Relaxed structures: RbVOBr4

In RbVOBr4, a fraction x of the Br atoms was replaced by Cl. Every composition used one cell of 7 atoms with 4 of these sites, and the atoms and the lattice relaxed.

RbVOBr4 (C2), relaxed in SOGGA (VASP):
{"group": "C2", "cell": {"a": 12.295, "b": 4.553, "c": 7.329, "beta": 108.56}, "sites": [["Br", "4c", 0.1415, 0.5107, 0.3473], ["Br", "4c", 0.1479, 0.5084, 0.805], ["O", "2b", 0, 0.054, 0.5], ["Rb", "2a", 0, 0.0055, 0], ["V", "2b", 0, 0.4014, 0.5]]}

RbVOBr4 (C2), relaxed in r2SCAN (our DFT code):
{"group": "C2", "cell": {"a": 12.502, "b": 4.741, "c": 7.422, "beta": 108.74}, "sites": [["Br", "4c", 0.1386, 0.5098, 0.346], ["Br", "4c", 0.1472, 0.5046, 0.8036], ["O", "2b", 0, 0.0687, 0.5], ["Rb", "2a", 0, 0.0031, 0], ["V", "2b", 0, 0.3984, 0.5]]}

RbVOBr4 (C2), relaxed in HSE06 (our DFT code):
{"group": "C2", "cell": {"a": 13.428, "b": 4.995, "c": 7.403, "beta": 109.47}, "sites": [["Br", "4c", 0.1293, 0.5055, 0.3496], ["Br", "4c", 0.136, 0.5014, 0.8049], ["O", "2b", 0, 0.0889, 0.5], ["Rb", "2a", 0, 0.999, 0], ["V", "2b", 0, 0.3974, 0.5]]}

RbVOBr3Cl (P1), relaxed in r2SCAN (our DFT code):
7
Lattice="6.1575 -2.3514 -0.0842 6.1546 2.3395 -0.0854 -2.3503 0.0005 6.9855" pbc="T T T"
Rb 0.078 0.012 0.085
Br 3.843 0.027 1.269
Cl 6.927 0.043 2.335
O 5.001 -2.042 3.379
V 4.998 -0.479 3.388
Br 2.909 0.035 4.49
Br 6.132 0.02 5.503

RbVOBr3Cl (P1), relaxed in HSE06 (our DFT code):
7
Lattice="6.505 -2.4915 -0.0605 6.5079 2.4946 -0.0609 -2.458 -0.001 6.9031" pbc="T T T"
Rb 0.087 -0.012 0.083
Br 4.179 0.02 1.256
Cl 7.224 0.034 2.352
O 5.292 -2.049 3.356
V 5.292 -0.507 3.367
Br 3.202 0.023 4.445
Br 6.387 0.001 5.486

RbVOBr2Cl2 (C2), relaxed in SOGGA (VASP):
{"group": "C2", "cell": {"a": 12.249, "b": 4.514, "c": 7.098, "beta": 104.94}, "sites": [["Br", "4c", 0.1464, 0.5112, 0.3396], ["Cl", "4c", 0.1289, 0.5076, 0.7846], ["O", "2b", 0, 0.0536, 0.5], ["Rb", "2a", 0, 0.0037, 0], ["V", "2b", 0, 0.4042, 0.5]]}

RbVOBr2Cl2 (C2), relaxed in r2SCAN (our DFT code):
{"group": "C2", "cell": {"a": 12.252, "b": 4.722, "c": 7.149, "beta": 105.61}, "sites": [["Br", "4c", 0.1454, 0.5099, 0.3381], ["Cl", "4c", 0.1313, 0.5039, 0.7858], ["O", "2b", 0, 0.0695, 0.5], ["Rb", "2a", 0, 0.0011, 0], ["V", "2b", 0, 0.4009, 0.5]]}

RbVOBr2Cl2 (C2), relaxed in HSE06 (our DFT code) (doubtful: it relaxed to a cell whose proportions differ from the given one's by over 8%):
{"group": "C2", "cell": {"a": 13.834, "b": 4.891, "c": 7.187, "beta": 106.04}, "sites": [["Br", "4c", 0.1308, 0.506, 0.346], ["Cl", "4c", 0.1133, 0.5027, 0.7851], ["O", "2b", 0, 0.0845, 0.5], ["Rb", "2a", 0, 0.9973, 0], ["V", "2b", 0, 0.3999, 0.5]]}

RbVOBrCl3 (P1), relaxed in r2SCAN (our DFT code):
7
Lattice="5.8702 -2.4241 -0.0777 5.8649 2.4017 -0.0788 -2.2413 0.0035 6.6732" pbc="T T T"
Rb 0.099 -0.003 0.073
Cl 3.714 0.01 1.262
Cl 6.701 0.032 2.204
O 4.764 -2.055 3.231
V 4.759 -0.49 3.237
Br 2.664 0.028 4.328
Cl 5.783 0.004 5.217

RbVOBrCl3 (P1), relaxed in HSE06 (our DFT code):
7
Lattice="6.4756 -2.4695 -0.0295 6.4785 2.4703 -0.0274 -2.4118 0.0038 6.6857" pbc="T T T"
Rb 0.104 -0.022 0.068
Cl 4.307 0.025 1.313
Cl 7.257 0.027 2.324
O 5.282 -2.033 3.284
V 5.283 -0.49 3.29
Br 3.154 0.023 4.323
Cl 6.239 0.009 5.283

RbVOCl4 (C2), relaxed in SOGGA (VASP):
{"group": "C2", "cell": {"a": 11.421, "b": 4.714, "c": 6.851, "beta": 109.69}, "sites": [["Cl", "4c", 0.1399, 0.5081, 0.3476], ["Cl", "4c", 0.1491, 0.5064, 0.8065], ["O", "2b", 0, 0.0677, 0.5], ["Rb", "2a", 0, 0.9992, 0], ["V", "2b", 0, 0.4032, 0.5]]}

RbVOCl4 (C2), relaxed in r2SCAN (our DFT code):
{"group": "C2", "cell": {"a": 11.382, "b": 4.812, "c": 6.959, "beta": 110.0}, "sites": [["Cl", "4c", 0.1399, 0.5078, 0.3473], ["Cl", "4c", 0.152, 0.5042, 0.8049], ["O", "2b", 0, 0.076, 0.5], ["Rb", "2a", 0, 0.9979, 0], ["V", "2b", 0, 0.4013, 0.5]]}

RbVOCl4 (C2), relaxed in HSE06 (our DFT code):
{"group": "C2", "cell": {"a": 12.019, "b": 5.036, "c": 7.018, "beta": 111.68}, "sites": [["Cl", "4c", 0.1306, 0.5024, 0.3491], ["Cl", "4c", 0.1469, 0.5034, 0.8035], ["O", "2b", 0, 0.0944, 0.5], ["Rb", "2a", 0, 0.9922, 0], ["V", "2b", 0, 0.401, 0.5]]}
